Computed properties of C4H6O2Te2 (P-1)

This crystal was built from C4H6O2S2 (P-1) by replacing S by Te.

VASP relaxed the cell in HSE06+D3, with PBE PAW potentials (H, C, O, Te_GW), a 520 eV cutoff, Gaussian smearing of 0.02 eV, 25% exact exchange screened at 0.2 1/Å, and energies, forces and stresses corrected to twice the k-points along each axis by r2SCAN's change. A copy was also relaxed with r2SCAN+D3(BJ) (our DFT code).

Computing times, on virtual CPUs of a shared AMD EPYC server
Method | k-points | One run
HSE06+D3 (VASP) | 3×3×2 | not given
r2SCAN+D3(BJ) (our DFT code) | 4×4×2 | 87 s on 1 CPU
r2SCAN+D4 (our DFT code) | 4×4×2 | 45 s on 1 CPU
TASK (VASP) | 4×4×2 | not given
r2SCAN0 (VASP) | 2×2×1 | not given
One run is the wall time to compute the 28-atom cell from scratch, at fixed geometry with those k-points, plus any analysis of its bands, orbitals and charges, which differs between methods. Semilocal runs correct the energies, forces and stresses of HSE06+D3 (VASP) for a coarse k-mesh, and a single run's time leaves them out.

A machine-learned potential finds that this structure, once disturbed, distorts and gains at least 10 meV per atom. Spin-orbit coupling is left out of the properties listed below, though the crystal holds Te. The formation energy's elemental references include diamond-cubic C. HSE06+D3 (VASP): In tests on layered crystals, this functional mostly had a layer's own lattice within 1%, but put the layers 2 to 3% too far apart. The HSE06+D3 k-mesh is coarse, which can put its gap about 0.05 eV off.

Method | Band gap (eV) | Formation energy (eV/atom) | Volume per atom (Å³)
HSE06+D3 | 1.88 | n/a | 13.52
r2SCAN+D3(BJ) | 1.24 | −0.324 | 13.10

In HSE06+D3 the gap is indirect. r2SCAN0 typically makes a semiconductor's gap 0.7 eV too wide. The hybrid r2SCAN0 in the program VASP disagrees on the band gap, giving 2.63 eV. The machine-learned potential SevenNet-0+D3(BJ) has no result, as it relaxes the crystal to another structure.

At 0 K, rVV10 in our DFT code finds no imaginary vibration at the zone centre.

Triclinic, P-1 (No. 2), with a = 6.037 Å, b = 6.102 Å, c = 10.824 Å, α = 91.4°, β = 92.4°, γ = 108.0°
H 2i (0.704, 0.056, 0.1754), 2i (0.266, 0.841, 0.1020), 2i (0.405, 0.734, 0.2244), 2i (0.642, 0.087, 0.3977), 2i (0.760, 0.364, 0.3361), 2i (0.678, 0.576, 0.0535)
C 2i (0.521, 0.274, 0.1117), 2i (0.548, 0.100, 0.2032), 2i (0.346, 0.878, 0.1951), 2i (0.609, 0.209, 0.3332)
O 2i (0.350, 0.239, 0.0392), 2i (0.701, 0.461, 0.1147)
Te 2i (0.067, 0.873, 0.3161), 2i (0.321, 0.310, 0.3993)